Relaxed structures: Ca2Au2Cu3

A uniaxial stress strained Ca2Au2Cu3 along [001]. Positive strain is tensile. Indices refer to the conventional cell of the ordered crystal (C2/m). The atoms and the rest of the lattice relaxed, so that the only stress is the imposed one.

Ca2Au2Cu3 (C2/m), -2.4% uniaxial strain along [001], relaxed in r2SCAN (VASP):
{"group": "C2/m", "cell": {"a": 10.045, "b": 4.451, "c": 6.262, "beta": 110.69}, "sites": [["Au", "4i", 0.1392, 0.5, 0.2293], ["Ca", "4i", 0.1525, 0.5, 0.756], ["Cu", "2a", 0, 0, 0], ["Cu", "4i", 0.0966, 0, 0.4215]]}

Ca2Au2Cu3 (C2/m), -2.4% uniaxial strain along [001], relaxed in PBEsol (GPAW):
{"group": "C2/m", "cell": {"a": 9.956, "b": 4.456, "c": 6.224, "beta": 111.55}, "sites": [["Au", "4i", 0.1366, 0.5, 0.2262], ["Ca", "4i", 0.1544, 0.5, 0.7556], ["Cu", "2a", 0, 0, 0], ["Cu", "4i", 0.0993, 0, 0.4255]]}

Ca2Au2Cu3 (C2/m), -1.2% uniaxial strain along [001], relaxed in r2SCAN (VASP):
{"group": "C2/m", "cell": {"a": 10.042, "b": 4.425, "c": 6.339, "beta": 111.03}, "sites": [["Au", "4i", 0.1398, 0.5, 0.2286], ["Ca", "4i", 0.1516, 0.5, 0.7562], ["Cu", "2a", 0, 0, 0], ["Cu", "4i", 0.0963, 0, 0.4206]]}

Ca2Au2Cu3 (C2/m), -1.2% uniaxial strain along [001], relaxed in PBEsol (GPAW):
{"group": "C2/m", "cell": {"a": 9.948, "b": 4.434, "c": 6.301, "beta": 111.93}, "sites": [["Au", "4i", 0.1371, 0.5, 0.2255], ["Ca", "4i", 0.1535, 0.5, 0.7557], ["Cu", "2a", 0, 0, 0], ["Cu", "4i", 0.099, 0, 0.4245]]}

Ca2Au2Cu3 (C2/m), +1.2% uniaxial strain along [001], relaxed in r2SCAN (VASP):
{"group": "C2/m", "cell": {"a": 10.045, "b": 4.375, "c": 6.493, "beta": 111.75}, "sites": [["Au", "4i", 0.1405, 0.5, 0.227], ["Ca", "4i", 0.1501, 0.5, 0.7569], ["Cu", "2a", 0, 0, 0], ["Cu", "4i", 0.0962, 0, 0.4198]]}

Ca2Au2Cu3 (C2/m), +1.2% uniaxial strain along [001], relaxed in PBEsol (GPAW):
{"group": "C2/m", "cell": {"a": 9.94, "b": 4.388, "c": 6.454, "beta": 112.72}, "sites": [["Au", "4i", 0.1379, 0.5, 0.2239], ["Ca", "4i", 0.1519, 0.5, 0.7561], ["Cu", "2a", 0, 0, 0], ["Cu", "4i", 0.0988, 0, 0.4231]]}

Ca2Au2Cu3 (C2/m), +2.4% uniaxial strain along [001], relaxed in r2SCAN (VASP):
{"group": "C2/m", "cell": {"a": 10.045, "b": 4.353, "c": 6.57, "beta": 112.2}, "sites": [["Au", "4i", 0.1406, 0.5, 0.226], ["Ca", "4i", 0.1494, 0.5, 0.7573], ["Cu", "2a", 0, 0, 0], ["Cu", "4i", 0.0966, 0, 0.42]]}

Ca2Au2Cu3 (C2/m), +2.4% uniaxial strain along [001], relaxed in PBEsol (GPAW):
{"group": "C2/m", "cell": {"a": 9.939, "b": 4.366, "c": 6.53, "beta": 113.09}, "sites": [["Au", "4i", 0.1383, 0.5, 0.2232], ["Ca", "4i", 0.1511, 0.5, 0.7565], ["Cu", "2a", 0, 0, 0], ["Cu", "4i", 0.099, 0, 0.4229]]}

Ca2Au2Cu3 (C2/m), +2.4% uniaxial strain along [001], other dimensions held, relaxed in r2SCAN (VASP):
{"group": "C2/m", "cell": {"a": 10.078, "b": 4.399, "c": 6.57, "beta": 111.86}, "sites": [["Au", "4i", 0.1396, 0.5, 0.2266], ["Ca", "4i", 0.1505, 0.5, 0.7562], ["Cu", "2a", 0, 0, 0], ["Cu", "4i", 0.0957, 0, 0.4184]]}

Ca2Au2Cu3 (C2/m), +2.4% uniaxial strain along [001], other dimensions held, relaxed in PBEsol (GPAW):
{"group": "C2/m", "cell": {"a": 9.977, "b": 4.411, "c": 6.53, "beta": 112.81}, "sites": [["Au", "4i", 0.1374, 0.5, 0.2238], ["Ca", "4i", 0.1521, 0.5, 0.7556], ["Cu", "2a", 0, 0, 0], ["Cu", "4i", 0.0986, 0, 0.4219]]}
